Relaxed structures: Fe2N

In Fe2N, one N atom in 9 (site 1 of 2) was replaced by C or O. All runs used one cell of 27 atoms, in which the atoms and the lattice relaxed.

Fe2N (P-31m), spin-polarized, relaxed in r2SCAN (VASP):
{"group": "P-31m", "cell": {"a": 4.951, "c": 4.432}, "sites": [["Fe", "6k", 0, 0.3451, 0.7688], ["N", "1a", 0, 0, 0], ["N", "2d", "1/3", "2/3", 0.5]]}

C substituting for N (site 1 of 2) in Fe2N (P-31m), 1 in 9, spin-polarized, relaxed in r2SCAN (VASP):
{"group": "R32", "cell": {"a": 8.558, "c": 13.206}, "sites": [["C", "3b", 0, 0, 0.5], ["Fe", "18f", 0.0987, 0.8844, 0.5882], ["Fe", "18f", 0.1035, 0.8845, 0.9236], ["Fe", "18f", 0.1053, 0.8879, 0.2567], ["N", "6c", 0, 0, 0.1664], ["N", "9d", 0, 0.3321, 0], ["N", "9e", 0, 0.6675, 0.5]]}

C substituting for N (site 1 of 2) in Fe2N (P-31m), 1 in 9, spin-polarized, relaxed in PBEsol (VASP):
{"group": "R32", "cell": {"a": 8.102, "c": 12.83}, "sites": [["C", "3b", 0, 0, 0.5], ["Fe", "18f", 0.1087, 0.5554, 0.2495], ["Fe", "18f", 0.1089, 0.2223, 0.9157], ["Fe", "18f", 0.11, 0.5536, 0.9165], ["N", "6c", 0, 0, 0.1672], ["N", "9d", 0, 0.3329, 0], ["N", "9e", 0, 0.6653, 0.5]]}

O substituting for N (site 1 of 2) in Fe2N (P-31m), 1 in 9, spin-polarized, relaxed in r2SCAN (VASP):
{"group": "R32", "cell": {"a": 8.577, "c": 13.397}, "sites": [["Fe", "18f", 0.1029, 0.8851, 0.2556], ["Fe", "18f", 0.103, 0.885, 0.9222], ["Fe", "18f", 0.105, 0.881, 0.5925], ["N", "6c", 0, 0, 0.167], ["N", "9d", 0, 0.3355, 0], ["N", "9e", 0, 0.6685, 0.5], ["O", "3b", 0, 0, 0.5]]}

O substituting for N (site 1 of 2) in Fe2N (P-31m), 1 in 9, spin-polarized, relaxed in PBEsol (VASP):
{"group": "R32", "cell": {"a": 8.1, "c": 13.01}, "sites": [["Fe", "18f", 0.1012, 0.551, 0.2549], ["Fe", "18f", 0.1097, 0.5544, 0.9164], ["Fe", "18f", 0.1104, 0.2217, 0.9162], ["N", "6c", 0, 0, 0.1688], ["N", "9d", 0, 0.3351, 0], ["N", "9e", 0, 0.6694, 0.5], ["O", "3b", 0, 0, 0.5]]}
